Relaxed structures: FeAlSn

Biaxial strain was applied to FeAlSn in the (001) plane. Positive strain is tensile. The atoms and the rest of the lattice relaxed, so that the only stress is the imposed one.

FeAlSn (I4mm), spin-polarized, relaxed in PBEsol (VASP):
{"group": "I4mm", "cell": {"a": 3.277, "c": 8.51}, "sites": [["Al", "2a", 0, 0, 0.6522], ["Fe", "2a", 0, 0, 0.0154], ["Sn", "2a", 0, 0, 0.3436]]}

FeAlSn (I4mm), spin-polarized, relaxed in SOGGA11 (VASP):
{"group": "I4mm", "cell": {"a": 3.386, "c": 8.626}, "sites": [["Al", "2a", 0, 0, 0.6535], ["Fe", "2a", 0, 0, 0.0153], ["Sn", "2a", 0, 0, 0.3424]]}

FeAlSn (I4mm), spin-polarized, relaxed in LDA (GPAW):
{"group": "I4mm", "cell": {"a": 3.241, "c": 8.402}, "sites": [["Al", "2a", 0, 0, 0.6524], ["Fe", "2a", 0, 0, 0.015], ["Sn", "2a", 0, 0, 0.3438]]}

FeAlSn (I4mm), spin-polarized, relaxed in LAK (VASP) (doubtful: the run may have ended in a false, metastable or unconverged electronic or spin state):
{"group": "I4mm", "cell": {"a": 3.357, "c": 8.632}, "sites": [["Al", "2a", 0, 0, 0.6537], ["Fe", "2a", 0, 0, 0.0146], ["Sn", "2a", 0, 0, 0.3429]]}

FeAlSn (I4mm), +0.75% biaxial strain in the (001) plane, spin-polarized, relaxed in PBEsol (VASP):
{"group": "I4mm", "cell": {"a": 3.301, "c": 8.434}, "sites": [["Al", "2a", 0, 0, 0.6539], ["Fe", "2a", 0, 0, 0.0142], ["Sn", "2a", 0, 0, 0.3432]]}

FeAlSn (I4mm), +0.75% biaxial strain in the (001) plane, spin-polarized, relaxed in SOGGA11 (VASP):
{"group": "I4mm", "cell": {"a": 3.412, "c": 8.541}, "sites": [["Al", "2a", 0, 0, 0.6557], ["Fe", "2a", 0, 0, 0.0134], ["Sn", "2a", 0, 0, 0.342]]}

FeAlSn (I4mm), +0.75% biaxial strain in the (001) plane, spin-polarized, relaxed in LAK (VASP) (doubtful):
{"group": "I4mm", "cell": {"a": 3.382, "c": 9.046}, "sites": [["Al", "2a", 0, 0, 0.6503], ["Fe", "2a", 0, 0, 0.0193], ["Sn", "2a", 0, 0, 0.3416]]}

FeAlSn (I4mm), +1.5% biaxial strain in the (001) plane, spin-polarized, relaxed in PBEsol (VASP):
{"group": "I4mm", "cell": {"a": 3.326, "c": 8.362}, "sites": [["Al", "2a", 0, 0, 0.6556], ["Fe", "2a", 0, 0, 0.0128], ["Sn", "2a", 0, 0, 0.3427]]}

FeAlSn (I4mm), +1.5% biaxial strain in the (001) plane, spin-polarized, relaxed in SOGGA11 (VASP):
{"group": "I4mm", "cell": {"a": 3.437, "c": 8.46}, "sites": [["Al", "2a", 0, 0, 0.6579], ["Fe", "2a", 0, 0, 0.0116], ["Sn", "2a", 0, 0, 0.3417]]}

FeAlSn (I4mm), +1.5% biaxial strain in the (001) plane, spin-polarized, relaxed in LAK (VASP) (doubtful):
{"group": "I4mm", "cell": {"a": 3.408, "c": 8.963}, "sites": [["Al", "2a", 0, 0, 0.652], ["Fe", "2a", 0, 0, 0.0181], ["Sn", "2a", 0, 0, 0.3411]]}

FeAlSn (I4mm), +2.25% biaxial strain in the (001) plane, spin-polarized, relaxed in PBEsol (VASP):
{"group": "I4mm", "cell": {"a": 3.35, "c": 8.292}, "sites": [["Al", "2a", 0, 0, 0.6575], ["Fe", "2a", 0, 0, 0.0114], ["Sn", "2a", 0, 0, 0.3423]]}

FeAlSn (I4mm), +2.25% biaxial strain in the (001) plane, spin-polarized, relaxed in SOGGA11 (VASP):
{"group": "I4mm", "cell": {"a": 3.462, "c": 8.381}, "sites": [["Al", "2a", 0, 0, 0.6602], ["Fe", "2a", 0, 0, 0.0096], ["Sn", "2a", 0, 0, 0.3414]]}

FeAlSn (I4mm), +2.25% biaxial strain in the (001) plane, spin-polarized, relaxed in LDA (GPAW):
{"group": "I4mm", "cell": {"a": 3.314, "c": 8.182}, "sites": [["Al", "2a", 0, 0, 0.6579], ["Fe", "2a", 0, 0, 0.0109], ["Sn", "2a", 0, 0, 0.3424]]}

FeAlSn (I4mm), +2.25% biaxial strain in the (001) plane, spin-polarized, relaxed in LAK (VASP) (doubtful):
{"group": "I4mm", "cell": {"a": 3.433, "c": 8.872}, "sites": [["Al", "2a", 0, 0, 0.6535], ["Fe", "2a", 0, 0, 0.0174], ["Sn", "2a", 0, 0, 0.3403]]}

FeAlSn (I4mm), +2.25% biaxial strain in the (001) plane, other dimensions held, spin-polarized, relaxed in PBEsol (VASP):
{"group": "I4mm", "cell": {"a": 3.35, "c": 8.51}, "sites": [["Al", "2a", 0, 0, 0.6538], ["Fe", "2a", 0, 0, 0.0143], ["Sn", "2a", 0, 0, 0.3431]]}

FeAlSn (I4mm), +2.25% biaxial strain in the (001) plane, other dimensions held, spin-polarized, relaxed in SOGGA11 (VASP):
{"group": "I4mm", "cell": {"a": 3.462, "c": 8.624}, "sites": [["Al", "2a", 0, 0, 0.6557], ["Fe", "2a", 0, 0, 0.0134], ["Sn", "2a", 0, 0, 0.3421]]}

FeAlSn (I4mm), +2.25% biaxial strain in the (001) plane, other dimensions held, spin-polarized, relaxed in LAK (VASP) (doubtful):
{"group": "I4mm", "cell": {"a": 3.433, "c": 8.631}, "sites": [["Al", "2a", 0, 0, 0.6572], ["Fe", "2a", 0, 0, 0.014], ["Sn", "2a", 0, 0, 0.34]]}
